Relaxed structures: Pd8Au2Te

Films of Pd8Au2Te with (100) faces were cut to different thicknesses. Each has the bulk's composition, and bare surfaces. Indices refer to the conventional cell of the ordered crystal (C2/m). The in-plane lattice was held at the bulk's, and all atoms relaxed.

Pd8Au2Te (C2/m), relaxed in PBEsol:
{"group": "C2/m", "cell": {"a": 14.157, "b": 4.044, "c": 6.141, "beta": 104.23}, "sites": [["Au", "4i", 0.2255, 0.5, 0.6395], ["Pd", "4i", 0.0434, 0.5, 0.7269], ["Pd", "4i", 0.0899, 0, 0.453], ["Pd", "4i", 0.1396, 0.5, 0.183], ["Pd", "4i", 0.1795, 0, 0.9091], ["Te", "2a", 0, 0, 0]]}

The (100) surface of Pd8Au2Te (C2/m), 6.9 Å film, relaxed in r2SCAN:
11
Lattice="4.1203 0 0 0 6.1168 0 0 0 19.1981" pbc="T T F"
Au 0 5.022 6.667
Pd 2.06 0.611 7.261
Pd 0 2.384 7.466
Pd 2.06 4.139 8.293
Pd 0 0.019 9.167
Te 2.06 1.732 9.599
Pd 0 3.445 10.031
Pd 2.06 5.441 10.905
Pd 0 1.08 11.732
Pd 2.06 2.853 11.937
Au 0 4.558 12.531

The (100) surface of Pd8Au2Te (C2/m), 6.9 Å film, relaxed in PBEsol:
11
Lattice="4.0436 0 0 0 6.141 0 0 0 19.1981" pbc="T T F"
Au 0 4.94 6.658
Pd 2.022 0.535 7.267
Pd 0 2.344 7.578
Pd 2.022 4.131 8.318
Pd 0 6.09 9.106
Te 2.022 1.739 9.599
Pd 0 3.528 10.092
Pd 2.022 5.487 10.881
Pd 0 1.133 11.621
Pd 2.022 2.942 11.931
Au 0 4.679 12.54

The (100) surface of Pd8Au2Te (C2/m), 13.7 Å film, relaxed in r2SCAN:
22
Lattice="4.1203 0 0 0 6.1168 0 0 0 26.0673" pbc="T T F"
Au 0 4.975 6.586
Pd 2.06 0.588 7.197
Pd 0 2.391 7.5
Pd 2.06 4.158 8.283
Pd 0 0.019 9.046
Te 2.06 1.787 9.539
Pd 0 3.56 10.108
Pd 2.06 5.436 10.823
Pd 0 1.125 11.564
Pd 2.06 2.919 12.009
Au 0 4.705 12.662
Au 2.06 0.49 13.405
Pd 0 2.276 14.058
Pd 2.06 4.07 14.504
Pd 0 5.877 15.245
Pd 2.06 1.635 15.959
Te 0 3.408 16.529
Pd 2.06 5.177 17.021
Pd 0 1.037 17.784
Pd 2.06 2.804 18.568
Pd 0 4.608 18.871
Au 2.06 0.22 19.481

The (100) surface of Pd8Au2Te (C2/m), 13.7 Å film, relaxed in PBEsol:
22
Lattice="4.0436 0 0 0 6.141 0 0 0 26.0673" pbc="T T F"
Au 0 4.89 6.648
Pd 2.022 0.501 7.253
Pd 0 2.328 7.627
Pd 2.022 4.125 8.351
Pd 0 6.06 9.074
Te 2.022 1.745 9.578
Pd 0 3.555 10.184
Pd 2.022 5.409 10.852
Pd 0 1.107 11.532
Pd 2.022 2.922 12.056
Au 0 4.732 12.69
Au 2.022 0.484 13.377
Pd 0 2.294 14.011
Pd 2.022 4.109 14.535
Pd 0 5.948 15.215
Pd 2.022 1.661 15.884
Te 0 3.471 16.49
Pd 2.022 5.297 16.993
Pd 0 1.091 17.717
Pd 2.022 2.888 18.44
Pd 0 4.715 18.815
Au 2.022 0.326 19.419

The (100) surface of Pd8Au2Te (C2/m), 20.6 Å film, relaxed in r2SCAN:
33
Lattice="4.1203 0 0 0 6.1168 0 0 0 32.9365" pbc="T T F"
Au 0 5.002 6.536
Pd 2.06 0.612 7.172
Pd 0 2.411 7.454
Pd 2.06 4.166 8.234
Pd 0 0.034 8.997
Te 2.06 1.805 9.53
Pd 0 3.58 10.066
Pd 2.06 5.448 10.772
Pd 0 1.146 11.516
Pd 2.06 2.948 11.981
Au 0 4.732 12.628
Au 2.06 0.507 13.351
Pd 0 2.306 13.999
Pd 2.06 4.109 14.491
Pd 0 5.916 15.217
Pd 2.06 1.666 15.883
Te 0 3.464 16.468
Pd 2.06 5.261 17.054
Pd 0 1.011 17.72
Pd 2.06 2.819 18.446
Pd 0 4.621 18.937
Au 2.06 0.304 19.585
Au 0 2.196 20.308
Pd 2.06 3.979 20.955
Pd 0 5.782 21.421
Pd 2.06 1.479 22.164
Pd 0 3.347 22.871
Te 2.06 5.123 23.406
Pd 0 0.777 23.94
Pd 2.06 2.761 24.703
Pd 0 4.517 25.483
Pd 2.06 0.199 25.765
Au 0 1.926 26.4

The (100) surface of Pd8Au2Te (C2/m), 20.6 Å film, relaxed in PBEsol:
33
Lattice="4.0436 0 0 0 6.141 0 0 0 32.9365" pbc="T T F"
Au 0 4.894 6.644
Pd 2.022 0.503 7.263
Pd 0 2.327 7.628
Pd 2.022 4.119 8.346
Pd 0 6.054 9.071
Te 2.022 1.744 9.598
Pd 0 3.553 10.186
Pd 2.022 5.4 10.849
Pd 0 1.099 11.532
Pd 2.022 2.917 12.062
Au 0 4.728 12.697
Au 2.022 0.473 13.375
Pd 0 2.289 14.003
Pd 2.022 4.109 14.551
Pd 0 5.941 15.232
Pd 2.022 1.647 15.873
Te 0 3.477 16.468
Pd 2.022 5.307 17.063
Pd 0 1.013 17.704
Pd 2.022 2.846 18.386
Pd 0 4.666 18.933
Au 2.022 0.34 19.561
Au 0 2.227 20.239
Pd 2.022 4.037 20.874
Pd 0 5.855 21.405
Pd 2.022 1.555 22.088
Pd 0 3.402 22.751
Te 2.022 5.211 23.338
Pd 0 0.9 23.866
Pd 2.022 2.836 24.59
Pd 0 4.627 25.309
Pd 2.022 0.31 25.674
Au 0 2.06 26.292
